Relaxed structures: SnGe3Si2N8

A uniaxial stress strained SnGe3Si2N8 along [100]. Positive strain is tensile. Indices refer to the conventional cell of the ordered crystal (Pm). The atoms and the rest of the lattice relaxed, so that the only stress is the imposed one.

SnGe3Si2N8 (Pm), -1.5% uniaxial strain along [100], relaxed in PBE (VASP) (doubtful: the result may have an error that comes from the set-up or the analysis):
{"group": "Pm", "cell": {"a": 7.893, "b": 3.105, "c": 8.142, "beta": 118.86}, "sites": [["Ge", "1a", 0.1578, 0, 0.7687], ["Ge", "1a", 0.2375, 0, 0.4081], ["Ge", "1b", 0.8361, 0.5, 0.25], ["N", "1a", 0.3218, 0, 0.6643], ["N", "1a", 0.3347, 0, 0.0361], ["N", "1a", 0.686, 0, 0.6259], ["N", "1a", 0.9768, 0, 0.3336], ["N", "1b", 0.0078, 0.5, 0.7007], ["N", "1b", 0.2941, 0.5, 0.316], ["N", "1b", 0.651, 0.5, 0.3252], ["N", "1b", 0.7318, 0.5, 0.9976], ["Si", "1b", 0.4018, 0.5, 0.1707], ["Si", "1b", 0.753, 0.5, 0.5698], ["Sn", "1a", 0.6097, 0, 0.8335]]}

SnGe3Si2N8 (Pm), -0.75% uniaxial strain along [100], relaxed in PBE (VASP) (doubtful: the result may have an error that comes from the set-up or the analysis):
{"group": "Pm", "cell": {"a": 7.953, "b": 3.103, "c": 8.138, "beta": 119.11}, "sites": [["Ge", "1a", 0.1591, 0, 0.7683], ["Ge", "1a", 0.2352, 0, 0.4057], ["Ge", "1b", 0.8347, 0.5, 0.2502], ["N", "1a", 0.3207, 0, 0.6627], ["N", "1a", 0.336, 0, 0.0366], ["N", "1a", 0.6897, 0, 0.6292], ["N", "1a", 0.976, 0, 0.3317], ["N", "1b", 0.0094, 0.5, 0.7005], ["N", "1b", 0.2943, 0.5, 0.3155], ["N", "1b", 0.6518, 0.5, 0.3267], ["N", "1b", 0.7267, 0.5, 0.9971], ["Si", "1b", 0.4032, 0.5, 0.1715], ["Si", "1b", 0.7555, 0.5, 0.5723], ["Sn", "1a", 0.6076, 0, 0.832]]}

SnGe3Si2N8 (Pm), +0.75% uniaxial strain along [100], relaxed in PBE (VASP) (doubtful: the result may have an error that comes from the set-up or the analysis):
{"group": "Pm", "cell": {"a": 8.073, "b": 3.1, "c": 8.132, "beta": 119.62}, "sites": [["Ge", "1a", 0.1618, 0, 0.7677], ["Ge", "1a", 0.2306, 0, 0.4007], ["Ge", "1b", 0.8321, 0.5, 0.2507], ["N", "1a", 0.3187, 0, 0.6595], ["N", "1a", 0.3385, 0, 0.0377], ["N", "1a", 0.6977, 0, 0.6364], ["N", "1a", 0.9742, 0, 0.3274], ["N", "1b", 0.0127, 0.5, 0.6999], ["N", "1b", 0.2948, 0.5, 0.3145], ["N", "1b", 0.6537, 0.5, 0.33], ["N", "1b", 0.7149, 0.5, 0.996], ["Si", "1b", 0.4059, 0.5, 0.1733], ["Si", "1b", 0.7608, 0.5, 0.5775], ["Sn", "1a", 0.6036, 0, 0.8287]]}

SnGe3Si2N8 (Pm), +1.5% uniaxial strain along [100], relaxed in PBE (VASP) (doubtful: the result may have an error that comes from the set-up or the analysis):
{"group": "Pm", "cell": {"a": 8.128, "b": 3.099, "c": 8.133, "beta": 119.89}, "sites": [["Ge", "1a", 0.3981, 0, 0.2285], ["Ge", "1a", 0.7676, 0, 0.1634], ["Ge", "1b", 0.2507, 0.5, 0.8309], ["N", "1a", 0.0384, 0, 0.3396], ["N", "1a", 0.3244, 0, 0.9732], ["N", "1a", 0.6406, 0, 0.7023], ["N", "1a", 0.6577, 0, 0.3177], ["N", "1b", 0.3141, 0.5, 0.2952], ["N", "1b", 0.332, 0.5, 0.6549], ["N", "1b", 0.6996, 0.5, 0.0146], ["N", "1b", 0.9954, 0.5, 0.7069], ["Si", "1b", 0.1743, 0.5, 0.4074], ["Si", "1b", 0.5803, 0.5, 0.7639], ["Sn", "1a", 0.8268, 0, 0.6016]]}

SnGe3Si2N8 (Pm), +1.5% uniaxial strain along [100], other dimensions held, relaxed in PBE (VASP) (doubtful: the result may have an error that comes from the set-up or the analysis):
{"group": "Pm", "cell": {"a": 8.133, "b": 3.103, "c": 8.17, "beta": 119.75}, "sites": [["Ge", "1a", 0.1643, 0, 0.7688], ["Ge", "1a", 0.2291, 0, 0.3994], ["Ge", "1b", 0.8304, 0.5, 0.2493], ["N", "1a", 0.318, 0, 0.6579], ["N", "1a", 0.339, 0, 0.0393], ["N", "1a", 0.7027, 0, 0.6401], ["N", "1a", 0.9727, 0, 0.3224], ["N", "1b", 0.0152, 0.5, 0.6996], ["N", "1b", 0.2962, 0.5, 0.3157], ["N", "1b", 0.6552, 0.5, 0.3321], ["N", "1b", 0.7034, 0.5, 0.9949], ["Si", "1b", 0.4074, 0.5, 0.175], ["Si", "1b", 0.7642, 0.5, 0.5794], ["Sn", "1a", 0.6022, 0, 0.8263]]}
